Relaxed structures: BaSrTi2O6

In BaSrTi2O6, one Sr atom in 4 was replaced by K, Y or La. All runs used one cell of 40 atoms, in which the atoms and the lattice relaxed.

La substituting for Sr in BaSrTi2O6 (Cm), 1 in 4, relaxed in PBEsol:
40
Lattice="7.8658 0.0067 0.0064 -0.0059 7.8658 -0.0064 3.9296 -3.9233 7.863" pbc="T T T"
Ba 3.91 0.026 0.026
Ba 7.843 0.03 0.02
O 1.942 1.991 0.023
O 5.876 1.994 0.027
Ba 3.907 3.959 0.031
Ba 7.84 3.963 0.026
O 1.94 5.923 0.02
O 5.872 5.928 0.023
Ti 1.944 1.997 2.017
Ti 5.869 2 2.02
Ti 1.941 5.922 2.013
Ti 5.866 5.925 2.017
O 1.911 0.026 2.066
O 5.907 0.029 2.071
O 3.907 1.988 2.066
O 7.84 1.966 2.071
O 1.933 3.959 2.064
O 5.879 3.962 2.066
O 3.904 5.933 2.064
O 7.837 5.962 2.066
O 5.922 -1.89 3.958
O 9.761 -1.885 3.96
Sr 3.907 0.029 3.954
La 7.84 0.032 3.956
O 5.918 1.952 3.955
O 9.76 1.953 3.958
Sr 3.904 3.962 3.951
Sr 7.837 3.966 3.954
O 3.907 -1.929 5.841
O 7.84 -1.901 5.846
O 5.904 0.032 5.842
O 9.774 0.035 5.846
O 3.904 1.99 5.84
O 7.837 1.969 5.842
O 5.876 3.965 5.84
O 9.795 3.969 5.841
Ti 5.869 -1.937 5.891
Ti 9.81 -1.934 5.894
Ti 5.866 2.003 5.888
Ti 9.807 2.006 5.891
